Relaxed structures: Mg2CdO3

Films of Mg2CdO3 with (010) faces were cut to different thicknesses. Each has the bulk's composition, and bare surfaces. Indices refer to the conventional cell of the ordered crystal (Cc). On the cubic axes of the simpler crystal in which Mg and Cd aren't told apart, (010) is of the type {110}. The in-plane lattice was held at the bulk's, and all atoms relaxed.

Mg2CdO3 (Cc), relaxed in HSE06:
{"group": "Cc", "cell": {"a": 5.774, "b": 10.061, "c": 5.74, "beta": 108.88}, "sites": [["Cd", "4a", 0.0031, 0.413, 0.0058], ["Mg", "4a", 0.0009, 0.0825, 0], ["Mg", "4a", 0.0012, 0.2451, 0.4996], ["O", "4a", 0.3582, 0.0983, 0.1044], ["O", "4a", 0.3634, 0.2662, 0.6334], ["O", "4a", 0.4036, 0.4185, 0.1357]]}

Mg2CdO3 (Cc), relaxed in r2SCAN+D3(BJ)-ATM:
{"group": "Cc", "cell": {"a": 5.755, "b": 10.045, "c": 5.711, "beta": 108.71}, "sites": [["Cd", "4a", 0.0036, 0.4135, 0.0072], ["Mg", "4a", 0.0006, 0.0827, 0.9997], ["Mg", "4a", 0.0013, 0.2447, 0.4991], ["O", "4a", 0.3575, 0.0993, 0.1039], ["O", "4a", 0.3625, 0.2667, 0.6332], ["O", "4a", 0.405, 0.4188, 0.1357]]}

The (010) surface of Mg2CdO3 (Cc), 5.0 Å film, relaxed in HSE06:
12
Lattice="5.7396 0.004 0 -1.8717 5.462 0 0 0 16.3844" pbc="T T F"
O -0.025 1.924 6.624
Cd 1.818 2.831 6.637
O 2.051 4.87 6.607
Mg 5.668 0.064 6.7
O -0.802 4.695 8.035
Mg -0.916 2.724 8.196
Mg 1.017 5.457 8.188
O 3.003 1.966 8.349
Cd 5.623 0.102 9.747
Mg 1.863 2.793 9.685
O 0.117 2.137 9.777
O 1.909 4.657 9.76

The (010) surface of Mg2CdO3 (Cc), 5.0 Å film, relaxed in PBEsol:
12
Lattice="5.7439 0 0 -1.8769 5.4617 0 0 0 16.3844" pbc="T T F"
O -0.034 1.923 6.61
O 2.047 4.877 6.591
Mg 5.688 0.048 6.666
Cd 1.798 2.843 6.698
O -0.797 4.687 8.016
Mg -0.914 2.72 8.197
Mg 1.019 5.451 8.188
O 3.013 1.957 8.369
Cd 5.609 0.112 9.686
Mg 1.878 2.779 9.719
O 0.113 2.146 9.793
O 1.899 4.654 9.774

The (010) surface of Mg2CdO3 (Cc), 5.0 Å film, relaxed in r2SCAN:
12
Lattice="5.7304 0.0087 0 -1.8642 5.4626 0 0 0 16.3844" pbc="T T F"
O -0.032 1.922 6.624
O 2.049 4.885 6.6
Mg 5.668 0.062 6.67
Cd 1.815 2.838 6.666
O -0.792 4.69 8.014
Mg -0.913 2.724 8.198
Mg 1.021 5.459 8.186
O 3.005 1.964 8.37
Cd 5.612 0.111 9.719
Mg 1.871 2.789 9.714
O 0.116 2.149 9.784
O 1.901 4.658 9.76

The (010) surface of Mg2CdO3 (Cc), 5.0 Å film, relaxed in r2SCAN+D3(BJ)-ATM:
12
Lattice="5.7115 0.0096 0 -1.8572 5.4471 0 0 0 16.3844" pbc="T T F"
O -0.035 1.92 6.621
O 2.038 4.874 6.595
Mg 5.651 0.062 6.665
Cd 1.816 2.827 6.666
O -0.79 4.677 8.013
Mg -0.908 2.715 8.199
Mg 1.019 5.443 8.186
O 2.995 1.959 8.372
Cd 5.6 0.108 9.718
Mg 1.867 2.781 9.719
O 0.111 2.146 9.789
O 1.893 4.648 9.763

The (010) surface of Mg2CdO3 (Cc), 10.1 Å film, relaxed in HSE06:
24
Lattice="5.7396 0.004 0 -1.8717 5.462 0 0 0 21.4126" pbc="T T F"
O 2.033 4.884 6.564
Mg 5.649 0.066 6.705
O -0.032 1.922 6.671
Cd 1.805 2.846 6.683
O -0.811 4.696 8.019
Mg 2.882 0.017 8.121
Mg 4.8 2.722 8.2
O 2.965 1.98 8.352
O 1.882 4.687 9.716
Cd 0.049 0.01 9.844
O 0.032 2.199 9.874
Mg 1.945 2.731 9.888
O 2.902 2.201 11.539
Mg -0.925 2.729 11.525
Cd 2.919 0.012 11.568
O -0.988 4.685 11.696
O 0.095 1.978 13.061
Mg 1.931 2.72 13.212
Mg 0.012 0.015 13.292
O 2.058 4.698 13.394
Mg 2.779 0.064 14.708
O 2.838 1.924 14.741
Cd 4.675 2.848 14.73
O -0.836 4.882 14.848

The (010) surface of Mg2CdO3 (Cc), 10.1 Å film, relaxed in PBEsol:
24
Lattice="5.7439 0 0 -1.8769 5.4617 0 0 0 21.4126" pbc="T T F"
O -0.044 1.924 6.649
O 2.026 4.891 6.557
Mg 5.664 0.054 6.694
Cd 1.783 2.86 6.724
O -0.808 4.69 8.019
Mg 2.887 0.018 8.128
Mg 4.802 2.713 8.196
O 2.968 1.978 8.361
O 1.884 4.682 9.724
Cd 0.054 0.008 9.839
O 0.033 2.193 9.866
Mg 1.946 2.722 9.898
O 2.905 2.193 11.547
Mg -0.926 2.722 11.515
Cd 2.926 0.008 11.573
O -0.988 4.682 11.689
O 0.096 1.978 13.051
Mg 1.93 2.713 13.217
Mg 0.016 0.018 13.285
O 2.064 4.69 13.393
Mg 2.793 0.054 14.718
Cd 4.655 2.86 14.689
O 2.828 1.924 14.764
O -0.846 4.891 14.856

The (010) surface of Mg2CdO3 (Cc), 10.1 Å film, relaxed in r2SCAN:
24
Lattice="5.7304 0.0087 0 -1.8642 5.4626 0 0 0 21.4126" pbc="T T F"
O 2.03 4.898 6.556
Mg 5.648 0.064 6.687
O -0.038 1.919 6.667
Cd 1.801 2.854 6.694
O -0.802 4.691 8.01
Mg 2.877 0.021 8.119
Mg 4.793 2.726 8.199
O 2.963 1.979 8.363
O 1.882 4.686 9.71
Cd 0.055 0.011 9.842
O 0.033 2.205 9.871
Mg 1.943 2.733 9.892
O 2.898 2.21 11.542
Mg -0.922 2.728 11.521
Cd 2.92 0.016 11.571
O -0.984 4.682 11.703
O 0.098 1.975 13.05
Mg 1.928 2.721 13.214
Mg 0.012 0.017 13.294
O 2.063 4.696 13.403
Mg 2.783 0.06 14.726
O 2.827 1.924 14.746
Cd 4.666 2.859 14.718
O -0.835 4.893 14.857

The (010) surface of Mg2CdO3 (Cc), 10.1 Å film, relaxed in r2SCAN+D3(BJ)-ATM:
24
Lattice="5.7115 0.0096 0 -1.8572 5.4471 0 0 0 21.4126" pbc="T T F"
O 2.019 4.887 6.554
Mg 5.63 0.065 6.687
O -0.042 1.918 6.667
Cd 1.802 2.844 6.7
O -0.801 4.679 8.014
Mg 2.868 0.02 8.122
Mg 4.779 2.719 8.203
O 2.955 1.973 8.37
O 1.876 4.672 9.71
Cd 0.057 0.011 9.845
O 0.033 2.2 9.871
Mg 1.938 2.725 9.894
O 2.889 2.205 11.541
Mg -0.918 2.72 11.518
Cd 2.913 0.016 11.568
O -0.979 4.668 11.703
O 0.099 1.968 13.043
Mg 1.923 2.714 13.209
Mg 0.012 0.015 13.29
O 2.055 4.684 13.399
Mg 2.774 0.06 14.725
O 2.814 1.923 14.746
Cd 4.657 2.849 14.713
O -0.837 4.883 14.858

The (010) surface of Mg2CdO3 (Cc), 15.1 Å film, relaxed in HSE06:
36
Lattice="5.7396 0.004 0 -1.8717 5.462 0 0 0 26.4408" pbc="T T F"
O 2.028 4.888 6.565
Mg 5.643 0.069 6.705
O -0.036 1.925 6.669
Cd 1.801 2.849 6.676
O -0.817 4.699 8.02
Mg 2.876 0.02 8.123
Mg 4.797 2.725 8.199
O 2.961 1.984 8.345
O 1.873 4.692 9.72
Cd 0.04 0.011 9.844
O 0.029 2.199 9.872
Mg 1.94 2.735 9.878
O 2.902 2.203 11.525
Mg -0.927 2.728 11.527
Cd 2.91 0.015 11.584
O -0.994 4.68 11.697
O 0.096 1.979 13.051
Mg 1.939 2.734 13.17
Mg 0.005 0.001 13.271
O 2.03 4.712 13.39
O 2.811 1.951 14.744
Cd -0.895 2.744 14.857
O -0.903 4.932 14.915
Mg 1.007 5.461 14.914
Mg 0.006 0.002 16.563
Cd 1.974 2.744 16.597
O 1.962 4.932 16.568
O -0.061 1.959 16.721
O -0.845 4.713 18.096
Mg 0.991 5.454 18.242
Mg -0.93 2.749 18.318
O 2.988 1.97 18.421
Mg 1.838 2.798 19.736
Cd 5.606 0.12 19.764
O 1.898 4.658 19.772
O 0.094 2.155 19.876

The (010) surface of Mg2CdO3 (Cc), 15.1 Å film, relaxed in PBEsol:
36
Lattice="5.7439 0 0 -1.8769 5.4617 0 0 0 26.4408" pbc="T T F"
O 2.019 4.896 6.553
Mg 5.658 0.056 6.695
O -0.048 1.926 6.654
Cd 1.778 2.865 6.72
O -0.815 4.692 8.02
Mg 2.88 0.022 8.126
Mg 4.797 2.715 8.2
O 2.962 1.982 8.357
O 1.875 4.687 9.722
Cd 0.044 0.01 9.837
O 0.028 2.194 9.873
Mg 1.94 2.727 9.89
O 2.904 2.198 11.536
Mg -0.928 2.722 11.528
Cd 2.917 0.013 11.58
O -0.995 4.681 11.686
O 0.096 1.981 13.055
Mg 1.939 2.733 13.18
Mg 0.005 0.003 13.261
O 2.03 4.712 13.386
O 2.816 1.95 14.755
Cd -0.894 2.743 14.861
O -0.906 4.928 14.905
Mg 1.005 5.453 14.913
Cd 1.977 2.74 16.604
O 1.961 4.925 16.568
Mg -1.87 5.458 16.55
O -0.059 1.956 16.719
O -0.848 4.713 18.084
Mg 0.987 5.446 18.24
Mg -0.93 2.753 18.314
O 2.996 1.961 18.421
Cd 5.588 0.134 19.721
Mg 1.847 2.787 19.746
O 1.885 4.657 19.787
O 0.085 2.165 19.887

The (010) surface of Mg2CdO3 (Cc), 15.1 Å film, relaxed in r2SCAN:
36
Lattice="5.7304 0.0087 0 -1.8642 5.4626 0 0 0 26.4408" pbc="T T F"
O 2.024 4.902 6.551
Mg 5.643 0.067 6.685
O -0.041 1.922 6.666
Cd 1.797 2.858 6.686
O -0.808 4.693 8.008
Mg 2.871 0.024 8.115
Mg 4.789 2.727 8.198
O 2.959 1.983 8.354
O 1.872 4.69 9.707
Cd 0.045 0.012 9.838
O 0.029 2.206 9.872
Mg 1.938 2.737 9.88
O 2.898 2.213 11.527
Mg -0.924 2.728 11.527
Cd 2.911 0.019 11.577
O -0.99 4.678 11.699
O 0.098 1.977 13.048
Mg 1.936 2.738 13.171
Mg 0.003 0.002 13.27
O 2.031 4.713 13.393
O 2.807 1.951 14.741
Cd -0.886 2.746 14.863
O -0.899 4.94 14.914
Mg 1.009 5.464 14.914
Mg 0.005 0.001 16.56
Cd 1.979 2.748 16.603
O 1.962 4.942 16.569
O -0.061 1.955 16.734
O -0.838 4.71 18.086
Mg 0.992 5.454 18.242
Mg -0.926 2.751 18.325
O 2.989 1.966 18.433
Cd 5.594 0.132 19.755
Mg 1.845 2.793 19.756
O 1.892 4.657 19.775
O 0.091 2.167 19.89

The (010) surface of Mg2CdO3 (Cc), 15.1 Å film, relaxed in r2SCAN+D3(BJ)-ATM:
36
Lattice="5.7115 0.0096 0 -1.8572 5.4471 0 0 0 26.4408" pbc="T T F"
O 2.012 4.892 6.556
Mg 5.624 0.067 6.691
O -0.045 1.92 6.672
Cd 1.797 2.848 6.697
O -0.807 4.68 8.018
Mg 2.861 0.024 8.125
Mg 4.775 2.721 8.209
O 2.95 1.977 8.367
O 1.867 4.677 9.713
Cd 0.047 0.012 9.846
O 0.029 2.201 9.879
Mg 1.933 2.729 9.888
O 2.889 2.208 11.53
Mg -0.92 2.72 11.53
Cd 2.904 0.02 11.581
O -0.986 4.664 11.704
O 0.099 1.97 13.046
Mg 1.93 2.73 13.17
Mg 0.003 0.002 13.27
O 2.026 4.699 13.394
O 2.799 1.946 14.736
Cd -0.88 2.738 14.859
O -0.895 4.926 14.91
Mg 1.007 5.448 14.91
Mg 0.006 0.001 16.552
Cd 1.975 2.741 16.595
O 1.956 4.929 16.562
O -0.061 1.949 16.727
O -0.834 4.695 18.074
Mg 0.99 5.439 18.232
Mg -0.923 2.742 18.316
O 2.977 1.962 18.423
Cd 5.582 0.129 19.743
Mg 1.839 2.786 19.75
O 1.882 4.649 19.769
O 0.085 2.164 19.885
